Computed properties of Cs2VCl5Br (I4mm)

This crystal was built from Tl2VCl5Br (I4mm) by replacing Tl by Cs.

Method
We optimised the atoms and lattice with plane-wave r2SCAN in VASP, keeping the symmetry. For comparison we relaxed it with PBEsol (GPAW) and the machine-learned potential PET-OMat-S.

Computing times, on virtual CPUs of a shared AMD EPYC server
Method | k-points | One run
r2SCAN (VASP) | 6×6×6 | not given
r2SCAN (GPAW) | 6×6×6 | 7.4 min on 8 CPUs
PBEsol (GPAW) | 6×6×6 | 3 min on 8 CPUs
MS-B86bl (VASP) | 6×6×6 | not given
HSE06 (VASP) | 3×3×3 | not given
PET-OMat-S | n/a | under 1 s on 1 CPU
One run is the wall time to compute the 9-atom cell from scratch, at fixed geometry with those k-points, plus any analysis of its bands, orbitals and charges, which differs between methods.

r2SCAN tends to overstate a metal's moments. The formation energy's elemental references include the Br2 molecule. Bulk Cs2VCl5Br was computed with parallel spins. At its relaxed geometry under PBEsol, one antiparallel start ends about 30 meV per magnetic atom higher, and no other order was tried.

Structure
The crystal is tetragonal (I4mm). Its primitive cell in fractional coordinates:
a, b, c = 7.321, 7.321, 7.321 Å; α, β, γ = 119.75°, 119.75°, 90.44°
Cl 0.0229 0.0229 0
Cl 0.4729 0.4729 0.4454
Cl 0.4729 0.0276 0
Cl 0.0276 0.0276 0.5546
Cl 0.0276 0.4729 0
V 0.2489 0.2489 0
Br 0.4927 0.4927 0
Cs 0.5002 0.0002 0.5
Cs 0.0002 0.5002 0.5

Stability
At 0 K, PET-OMat-S finds no imaginary vibration in a supercell of 72 atoms.

Properties
Formation energy (eV/atom): r2SCAN gives −1.835, PBEsol gives −1.633, PET-OMat-S gives −1.726
Spin moment per atom (μB): r2SCAN gives 0.11, PBEsol gives 0.11
Volume per atom (Å³): r2SCAN gives 30.95, PBEsol gives 29.36, PET-OMat-S gives 33.42
Bulk modulus (GPa): PET-OMat-S gives 8

It has no band gap in r2SCAN, and the states at the Fermi level are mainly V d. PBEsol+DMFT in the program w2dynamics has no result, as its self-consistent loop didn't settle.